LiAu2Si (Fm-3m)

This crystal was built from LiCu2Si (Fm-3m) by replacing Cu by Au.

The geometry is from r2SCAN (our DFT code, 500 eV cutoff) under symmetry constraints. Values from PBEsol (our DFT code) follow a separate relaxation.

Computing times, on virtual CPUs of a shared AMD EPYC server
Method | k-points | One run
r2SCAN (our DFT code) | 11×11×11 | 20 s on 1 CPU
PBEsol (our DFT code) | 11×11×11 | 17 s on 1 CPU
r2SCAN-L (VASP) | 11×11×11 | not given
r2SCAN+rVV10 (VASP) | 11×11×11 | not given
HSE06 (our DFT code) | 9×9×9 | 21 s on 4 CPUs
HSE12s+SOC (our DFT code) | 9×9×9 | 61 s on 12 CPUs
RPA@r2SCAN (VASP) | n/a | not given
One run is the wall time to compute the 4-atom cell from scratch, at fixed geometry with those k-points, plus any analysis of its bands, orbitals and charges, which differs between methods. The RPA's time for a cell covers about twenty starts of its program, on the primitive cell and several k-meshes, which count as one run.

The plasma energy is the unscreened one, from the bands' slopes on the Fermi surface, which was sampled on a fine grid of its own, and not on the k-mesh. It is not the plasmon's energy, which is shifted by transitions between bands. Among metals that have been measured, Drude fits to optical data mostly come within 10% of such values for simple and noble metals. They are up to about 40% lower for transition metals and their compounds, and lower still for strongly correlated ones. Spin-orbit coupling can matter with Au: in tests on metals with 5d elements, it lowered the plasma energy by 5% typically and 17% at most. The resistivity is only the part that phonons cause in a perfect, ordered crystal, by the Boltzmann equation with harmonic phonons and no thermal expansion. ABINIT's is scaled to our DFT code's PBEsol plasma energy. In tests, half of 74 compounds measured 1.1 to 2 times r2SCAN's value, or 1.2 to 2.1 times PBEsol's, in part from their defects. A quarter measured more, carbides often several times as much, and a few about a third less than was computed. Spin-orbit coupling is left out, and can matter with Au: in tests with Ta, W, Re, Ir and Pt, leaving it out put the resistivity 4 to 36% low.

Method | Formation energy (eV/atom) | Volume per atom (Å³) | Resistivity from phonons at 300 K (mean over directions), in μΩ cm | Drude plasma energy (mean over directions), in eV
r2SCAN | −0.240 | 15.10 | n/a | 7.01
PBEsol | −0.319 | 14.81 | 19.21 | 6.74

It has no band gap in r2SCAN, and the states at the Fermi level are mainly Si p and Au d. It has none in HSE06 or HSE12s+SOC either.

At 0 K, r2SCAN finds an imaginary vibration in a supercell of 500 atoms, which may only come from too few k-points, though PBEsol finds no imaginary vibration in a supercell of 256 atoms. The RPA's numerical error is about 5 meV per atom in a crystal with a clear gap and 15 in one without, or at times three times that, so it doesn't resolve smaller differences. In RPA@r2SCAN (VASP), at the r2SCAN geometry, this crystal's formation energy from the elements is −0.192 eV/atom.

The crystal is cubic (Fm-3m). Its primitive cell in extended XYZ format, in Å:
4
Lattice="0 3.1144 3.1144 3.1144 0 3.1144 3.1144 3.1144 0" pbc="T T T"
Li 0 0 0
Si 3.114 3.114 3.114
Au 1.557 1.557 1.557
Au 4.672 4.672 4.672